Crystal record: TiMnCoSn (F-43m)

The starting structure is a calculated one from the Open Quantum Materials Database.

Method
r2SCAN: meta-GGA DFT (our DFT code), gave the structure
HSE06: hybrid DFT (our DFT code), relaxed for itself
PBEsol: plane-wave DFT (our DFT code), relaxed for itself

Computing times, on virtual CPUs of a shared AMD EPYC server
Method | k-points | One run
r2SCAN (our DFT code) | 10×10×10 | 22 s on 1 CPU
r2SCAN (VASP) | 10×10×10 | not given
PBEsol (our DFT code) | 10×10×10 | 15 s on 1 CPU
r2SCAN+SOC (VASP) | 10×10×10 | not given
r2SCAN+rVV10 (our DFT code) | 10×10×10 | 21 s on 1 CPU
HSE06 (our DFT code) | 8×8×8 | 56 s on 2 CPUs
HISS (our DFT code) | 8×8×8 | 58 s on 2 CPUs
RPA@r2SCAN (VASP) | n/a | not given
One run is the wall time to compute the 4-atom cell from scratch, at fixed geometry with those k-points, plus any analysis of its bands, orbitals and charges, which differs between methods. The RPA's time for a cell covers about twenty starts of its program, on the primitive cell and several k-meshes, which count as one run.

The properties listed below are for a state with no moment on Co or Mn. The formation energy's elemental references include antiferromagnetic fcc Mn. The density of states is a broadened average over interpolated bands, and can be 20% or more from the value at the Fermi level itself.

Structure
data_TiMnCoSn
_symmetry_space_group_name_H-M 'F-43m'
_symmetry_Int_Tables_number 216
_cell_length_a 6.023
_cell_length_b 6.023
_cell_length_c 6.023
_cell_angle_alpha 90
_cell_angle_beta 90
_cell_angle_gamma 90
loop_
_atom_site_label
_atom_site_fract_x
_atom_site_fract_y
_atom_site_fract_z
Ti1 0 0 0
Mn1 0.25 0.25 0.25
Co1 0.25 0.25 0.75
Sn1 0 0 0.5

Properties
Property | Method and value
Band gap (eV) | r2SCAN gives 0.17, HSE06 gives 0.98, PBEsol gives 0.00
Formation energy (eV/atom) | r2SCAN gives −0.146, HSE06 gives 0.122, PBEsol gives −0.305
Volume per atom (Å³) | r2SCAN gives 13.66, HSE06 gives 13.50, PBEsol gives 13.44
Bulk modulus (GPa) | r2SCAN gives 195, HSE06 gives 201, PBEsol gives 198
Density of states at E_F (states/eV per atom) | PBEsol gives 0.31
Shear modulus (GPa) | r2SCAN gives 116, HSE06 gives 133, PBEsol gives 105

The hybrid HISS in our DFT code disagrees on the band gap, giving 1.25 eV.

Stability
At 0 K, PBEsol finds no imaginary vibration at the zone centre. The RPA's numerical error is about 5 meV per atom in a crystal with a clear gap and 15 in one without, or at times three times that, so it doesn't resolve smaller differences. Its formation energies count from magnetic elements whose own energies can be 0.1 to 0.2 eV per atom off. In RPA@r2SCAN (VASP), at the r2SCAN geometry, this crystal's formation energy from the elements is −0.283 eV/atom.